Crystal record: La4CoBi2 (P21/m)

This crystal was modelled from La4CoBi2 (I4/mmm) by relaxing it anew from a structure of space group P21/m.

How was it computed?
The geometry is from r2SCAN (our DFT code, 500 eV cutoff) under symmetry constraints. Values from the hybrid HSE06 (our DFT code), PBEsol (our DFT code) and the machine-learned potential SevenNet-l3i5 follow a separate relaxation.

Computing times, on virtual CPUs of a shared AMD EPYC server
Method | k-points | One run
r2SCAN (our DFT code) | 5×4×3 | 90 s on 2 CPUs
r2SCAN (VASP) | 5×4×3 | not given
PBEsol (our DFT code) | 5×4×3 | 98 s on 1 CPU
r2SCAN (our DFT code, second run) | 5×4×3 | 98 s on 1 CPU
HSE06 (our DFT code) | 5×4×3 | 75 s on 8 CPUs
HSE12 (our DFT code) | 5×4×3 | 78 s on 8 CPUs
SevenNet-l3i5 | n/a | under 1 s on 1 CPU
PBEsol+DMFT (w2dynamics) | 6×6×4 | not given
One run is the wall time to compute the 14-atom cell from scratch, at fixed geometry with those k-points, plus any analysis of its bands, orbitals and charges, which differs between methods. DMFT's k-points and times are for primitive cells, which can have fewer atoms, and one run covers its bands and all the iterations of its loop.

The properties listed below are for a state with no moment on Co. HSE06 tends to make a metal's bands too wide and its moments too large, so a GGA is often nearer to measurement. The density of states is a broadened average over interpolated bands, and can be 20% or more from the value at the Fermi level itself.

What does the calculation predict?
Property | r2SCAN | HSE06 | PBEsol | SevenNet-l3i5
Formation energy (eV/atom) | −0.719 | −0.673 | −0.629 | −0.650
Volume per atom (Å³) | 32.20 | 32.01 | 30.34 | 33.57
Bulk modulus (GPa) | n/a | n/a | n/a | 35
Density of states within 0.4 eV of E_F (states/eV per atom) | 0.74 | 0.59 | 0.86 | n/a
Highest phonon at Γ (cm⁻¹) | n/a | n/a | 186 | 226

It has no band gap in r2SCAN. It has none in HSE06 or HSE12 either. Dynamical mean-field theory (PBEsol+DMFT in w2dynamics; U = 7.3 eV and J = 0.88 eV on Co d; no 4f states) describes the paramagnet at 600 K. Such results depend on U and J. The paramagnet is a Fermi liquid. It has a mass enhancement of 1.0 and no large unscreened d moment.

What is known of its stability?
At 0 K, PBEsol finds almost no stiffness against one strain. In r2SCAN another structure, of space group I4/mmm, lies 76 meV/atom lower.

Where are the atoms?
Monoclinic, P21/m (No. 11), with a = 6.978 Å, b = 6.947 Å, c = 9.917 Å, β = 110.4°
Co 2e (0.163, 3/4, 0.175)
La 2e (0.917, 1/4, 0.101), 2e (0.117, 3/4, 0.400), 4f (0.471, 0.004, 0.239)
Bi 2e (0.264, 1/4, 0.451), 2e (0.258, 1/4, 0.929)